Relaxed structures: RuIrZnSn

Films of RuIrZnSn with (110) faces were cut to different thicknesses. Each has the bulk's composition, and bare surfaces. The in-plane lattice was held at the bulk's, and all atoms relaxed.

The (110) surface of RuIrZnSn (P4mm), 4.4 Å film, relaxed in PBEsol (VASP):
8
Lattice="6.0853 0 0 0 4.421 0 0 0 15.2112" pbc="T T F"
Sn 5.988 2.211 6.138
Zn 3.131 2.211 6.212
Ir 4.472 0 6.699
Ru 1.623 0 6.972
Ru 1.623 2.211 8.239
Ir 4.472 2.211 8.512
Zn 3.131 0 8.999
Sn 5.988 0 9.073

The (110) surface of RuIrZnSn (P4mm), 6.6 Å film, relaxed in PBEsol (VASP):
12
Lattice="6.0853 0 0 0 4.421 0 0 0 17.4225" pbc="T T F"
Sn 0 2.211 6.267
Zn 3.051 2.211 6.517
Ru 1.62 0 6.604
Ir 4.463 0 6.656
Sn 0.039 0 8.711
Zn 3.014 0 8.711
Ru 1.522 2.211 8.711
Ir 4.54 2.211 8.711
Ru 1.62 0 10.819
Ir 4.463 0 10.766
Zn 3.051 2.211 10.906
Sn 0 2.211 11.156

The (110) surface of RuIrZnSn (P4mm), 8.8 Å film, relaxed in PBEsol (VASP):
16
Lattice="6.0853 0 0 0 4.421 0 0 0 19.6337" pbc="T T F"
Sn 6.082 2.211 6.24
Zn 3.07 2.211 6.487
Ru 1.647 0 6.618
Ir 4.447 0 6.685
Sn 0.046 0 8.708
Ru 1.528 2.211 8.657
Ir 4.517 2.211 8.736
Zn 3.002 0 8.811
Zn 3.002 2.211 10.822
Ir 4.517 0 10.897
Sn 0.046 2.211 10.926
Ru 1.528 0 10.977
Ir 4.447 2.211 12.949
Ru 1.647 2.211 13.016
Zn 3.07 0 13.147
Sn 6.082 0 13.394
